Relaxed structures: AuSn4Sb2

Films of AuSn4Sb2 were cut with (100) or (110) faces. Each has the bulk's composition, and bare surfaces. Indices refer to the conventional cell of the ordered crystal (C2/m). The in-plane lattice was held at the bulk's, and all atoms relaxed.

AuSn4Sb2 (C2/m), relaxed in PBEsol (VASP):
{"group": "C2/m", "cell": {"a": 12.622, "b": 4.191, "c": 7.873, "beta": 109.58}, "sites": [["Au", "2a", 0, 0, 0], ["Sb", "4i", 0.1377, 0.5, 0.6091], ["Sn", "4i", 0.1238, 0, 0.3505], ["Sn", "4i", 0.1517, 0.5, 0.9928]]}

The (100) surface of AuSn4Sb2 (C2/m), 11.9 Å film, relaxed in r2SCAN (VASP):
14
Lattice="4.2584 0 0 0 7.9289 0 0 0 22.5516" pbc="T T F"
Sb 0 2.948 6.104
Sn 2.129 4.855 6.514
Sn 0 7.522 7.521
Au 2.129 6.299 8.841
Sb 0 2.445 8.888
Sn 2.129 0.792 10.101
Sn 0 5.088 10.178
Sn 2.129 4.385 12.374
Sn 0 0.752 12.451
Au 0 3.173 13.71
Sb 2.129 7.027 13.663
Sn 2.129 1.95 15.03
Sn 0 4.617 16.038
Sb 2.129 6.525 16.448

The (100) surface of AuSn4Sb2 (C2/m), 11.9 Å film, relaxed in PBEsol (VASP):
14
Lattice="4.1907 0 0 0 7.8737 0 0 0 22.5516" pbc="T T F"
Sb 0 3.166 6.095
Sn 2.095 5.019 6.729
Sn 0 0.045 7.583
Sb 0 2.894 8.93
Au 2.095 6.632 8.883
Sn 2.095 1.175 10.144
Sn 0 5.557 10.354
Sn 2.095 3.849 12.198
Sn 0 0.357 12.407
Sb 2.095 6.513 13.622
Au 0 2.775 13.668
Sn 2.095 1.488 14.969
Sn 0 4.387 15.822
Sb 2.095 6.24 16.457

The (110) surface of AuSn4Sb2 (C2/m), 7.9 Å film, relaxed in r2SCAN (VASP):
14
Lattice="7.9289 -0.0326 0 -2.1545 6.4389 0 0 0 19.8189" pbc="T T F"
Sb 3.695 0.174 6.124
Sn 2.158 2.523 6.96
Sn -0.924 5.762 7.295
Au -0.079 1.524 8.164
Sn 5.52 0.112 8.302
Sb 3.796 3.747 9.03
Sn 6.658 3.644 9.361
Sn 1.254 0.59 10.458
Sb 4.116 0.487 10.789
Sn 2.392 4.122 11.517
Au 0.062 2.742 11.655
Sn -1.248 4.943 12.524
Sn 5.754 1.71 12.859
Sb 4.216 4.06 13.695

The (110) surface of AuSn4Sb2 (C2/m), 7.9 Å film, relaxed in PBEsol (VASP):
14
Lattice="7.8737 -0.0007 0 -2.1142 6.3045 0 0 0 19.8189" pbc="T T F"
Sb 3.67 0.113 6.128
Sn 2.156 2.506 6.943
Sn -0.907 5.609 7.3
Au -0.076 1.527 8.131
Sn 5.506 0.107 8.287
Sb 3.773 3.612 9.077
Sn 6.618 3.596 9.429
Sn 1.256 0.586 10.39
Sb 4.101 0.57 10.741
Sn 2.367 4.075 11.532
Au 0.075 2.655 11.688
Sn -1.208 4.878 12.519
Sn 5.717 1.676 12.876
Sb 4.203 4.069 13.691
